Relaxed structures: MgO

The outermost plane of Mg on both faces of a (001) film of MgO was replaced by Ni or Zn. The film has 8 atoms in its cell. They relaxed, at the in-plane lattice that an earlier step gave it.

A (001) film of MgO, about 8 Å thick, relaxed in PBEsol (VASP):
8
Lattice="2.9767 0 0 0 2.9767 0 0 0 19.3146" pbc="T T F"
O 0 0 6.472
Mg 1.488 1.488 6.52
Mg 0 0 8.599
O 1.488 1.488 8.609
O 0 0 10.706
Mg 1.488 1.488 10.715
Mg 0 0 12.794
O 1.488 1.488 12.842

A (001) film of MgO, about 8 Å thick, with Ni for the outermost Mg, spin-polarized, relaxed in PBEsol (VASP):
8
Lattice="2.9767 0 0 0 2.9767 0 0 0 19.3706" pbc="T T F"
O 0 0 6.54
Ni 1.488 1.488 6.589
Mg 0 0 8.596
O 1.488 1.488 8.65
O 0 0 10.721
Mg 1.488 1.488 10.775
Ni 0 0 12.782
O 1.488 1.488 12.831

A (001) film of MgO, about 8 Å thick, with Zn for the outermost Mg, relaxed in PBEsol (VASP):
8
Lattice="2.9767 0 0 0 2.9767 0 0 0 19.3706" pbc="T T F"
O 0 0 6.479
Zn 1.488 1.488 6.509
Mg 0 0 8.606
O 1.488 1.488 8.645
O 0 0 10.725
Mg 1.488 1.488 10.765
Zn 0 0 12.862
O 1.488 1.488 12.891
